Relaxed structures: TiPtGe

In TiPtGe, one Ti atom in 8 was replaced by Mo or W. All runs used one cell of 24 atoms, in which the atoms and the lattice relaxed.

Mo substituting for Ti in TiPtGe (F-43m), 1 in 8, spin-polarized, relaxed in r2SCAN (our DFT code):
{"group": "F-43m", "cell": {"a": 11.914}, "sites": [["Ge", "4c", 0.25, 0.25, 0.25], ["Ge", "4d", 0.25, 0.25, 0.75], ["Ge", "24f", 0, 0, 0.2513], ["Mo", "4a", 0, 0, 0], ["Pt", "16e", 0.1253, 0.1253, 0.6253], ["Pt", "16e", 0.1255, 0.1255, 0.1255], ["Ti", "4b", 0, 0, 0.5], ["Ti", "24g", 0.0006, 0.25, 0.75]]}

Mo substituting for Ti in TiPtGe (F-43m), 1 in 8, spin-polarized, relaxed in PBEsol (our DFT code):
{"group": "F-43m", "cell": {"a": 11.852}, "sites": [["Ge", "4c", 0.25, 0.25, 0.25], ["Ge", "4d", 0.25, 0.25, 0.75], ["Ge", "24f", 0, 0, 0.251], ["Mo", "4a", 0, 0, 0], ["Pt", "16e", 0.1251, 0.1251, 0.1251], ["Pt", "16e", 0.1253, 0.1253, 0.6253], ["Ti", "4b", 0, 0, 0.5], ["Ti", "24g", 0.0005, 0.25, 0.75]]}

Mo substituting for Ti in TiPtGe (F-43m), 1 in 8, spin-polarized, relaxed in LDA (VASP):
{"group": "F-43m", "cell": {"a": 11.792}, "sites": [["Ge", "4c", 0.25, 0.25, 0.25], ["Ge", "4d", 0.25, 0.25, 0.75], ["Ge", "24f", 0, 0, 0.251], ["Mo", "4a", 0, 0, 0], ["Pt", "16e", 0.1251, 0.1251, 0.1251], ["Pt", "16e", 0.1252, 0.1252, 0.6252], ["Ti", "4b", 0, 0, 0.5], ["Ti", "24g", 0.0004, 0.25, 0.75]]}

Mo substituting for Ti in TiPtGe (F-43m), 1 in 8, spin-polarized, relaxed in OFR2 (VASP):
{"group": "F-43m", "cell": {"a": 11.863}, "sites": [["Ge", "4c", 0.25, 0.25, 0.25], ["Ge", "4d", 0.25, 0.25, 0.75], ["Ge", "24f", 0, 0, 0.2511], ["Mo", "4a", 0, 0, 0], ["Pt", "16e", 0.1253, 0.1253, 0.6253], ["Pt", "16e", 0.1254, 0.1254, 0.1254], ["Ti", "4b", 0, 0, 0.5], ["Ti", "24g", 0.0006, 0.25, 0.75]]}

Mo substituting for Ti in TiPtGe (F-43m), 1 in 8, spin-polarized, relaxed in r2SCAN+D3(BJ)-ATM (our DFT code):
{"group": "F-43m", "cell": {"a": 11.882}, "sites": [["Ge", "4c", 0.25, 0.25, 0.25], ["Ge", "4d", 0.25, 0.25, 0.75], ["Ge", "24f", 0, 0, 0.2513], ["Mo", "4a", 0, 0, 0], ["Pt", "16e", 0.1253, 0.1253, 0.6253], ["Pt", "16e", 0.1255, 0.1255, 0.1255], ["Ti", "4b", 0, 0, 0.5], ["Ti", "24g", 0.0006, 0.25, 0.75]]}

W substituting for Ti in TiPtGe (F-43m), 1 in 8, spin-polarized, relaxed in r2SCAN (our DFT code):
{"group": "F-43m", "cell": {"a": 11.913}, "sites": [["Ge", "4c", 0.25, 0.25, 0.25], ["Ge", "4d", 0.25, 0.25, 0.75], ["Ge", "24f", 0, 0, 0.2512], ["Pt", "16e", 0.1251, 0.1251, 0.1251], ["Pt", "16e", 0.1254, 0.1254, 0.6254], ["Ti", "4b", 0, 0, 0.5], ["Ti", "24g", 0.0005, 0.25, 0.75], ["W", "4a", 0, 0, 0]]}

W substituting for Ti in TiPtGe (F-43m), 1 in 8, spin-polarized, relaxed in PBEsol (our DFT code):
{"group": "F-43m", "cell": {"a": 11.854}, "sites": [["Ge", "4c", 0.25, 0.25, 0.25], ["Ge", "4d", 0.25, 0.25, 0.75], ["Ge", "24f", 0, 0, 0.2514], ["Pt", "16e", 0.1245, 0.1245, 0.1245], ["Pt", "16e", 0.1253, 0.1253, 0.6253], ["Ti", "4b", 0, 0, 0.5], ["Ti", "24g", 0.0002, 0.25, 0.75], ["W", "4a", 0, 0, 0]]}

W substituting for Ti in TiPtGe (F-43m), 1 in 8, spin-polarized, relaxed in LDA (VASP) (doubtful):
{"group": "F-43m", "cell": {"a": 11.793}, "sites": [["Ge", "4c", 0.25, 0.25, 0.25], ["Ge", "4d", 0.25, 0.25, 0.75], ["Ge", "24f", 0, 0, 0.2516], ["Pt", "16e", 0.1243, 0.1243, 0.1243], ["Pt", "16e", 0.1253, 0.1253, 0.6253], ["Ti", "4b", 0, 0, 0.5], ["Ti", "24g", 0.0001, 0.25, 0.75], ["W", "4a", 0, 0, 0]]}

W substituting for Ti in TiPtGe (F-43m), 1 in 8, spin-polarized, relaxed in OFR2 (VASP):
{"group": "F-43m", "cell": {"a": 11.862}, "sites": [["Ge", "4c", 0.25, 0.25, 0.25], ["Ge", "4d", 0.25, 0.25, 0.75], ["Ge", "24f", 0, 0, 0.2511], ["Pt", "16e", 0.1249, 0.1249, 0.1249], ["Pt", "16e", 0.1253, 0.1253, 0.6253], ["Ti", "4b", 0, 0, 0.5], ["Ti", "24g", 0.0004, 0.25, 0.75], ["W", "4a", 0, 0, 0]]}

W substituting for Ti in TiPtGe (F-43m), 1 in 8, spin-polarized, relaxed in r2SCAN+D3(BJ)-ATM (our DFT code):
{"group": "F-43m", "cell": {"a": 11.881}, "sites": [["Ge", "4c", 0.25, 0.25, 0.25], ["Ge", "4d", 0.25, 0.25, 0.75], ["Ge", "24f", 0, 0, 0.2512], ["Pt", "16e", 0.1251, 0.1251, 0.1251], ["Pt", "16e", 0.1254, 0.1254, 0.6254], ["Ti", "4b", 0, 0, 0.5], ["Ti", "24g", 0.0005, 0.25, 0.75], ["W", "4a", 0, 0, 0]]}
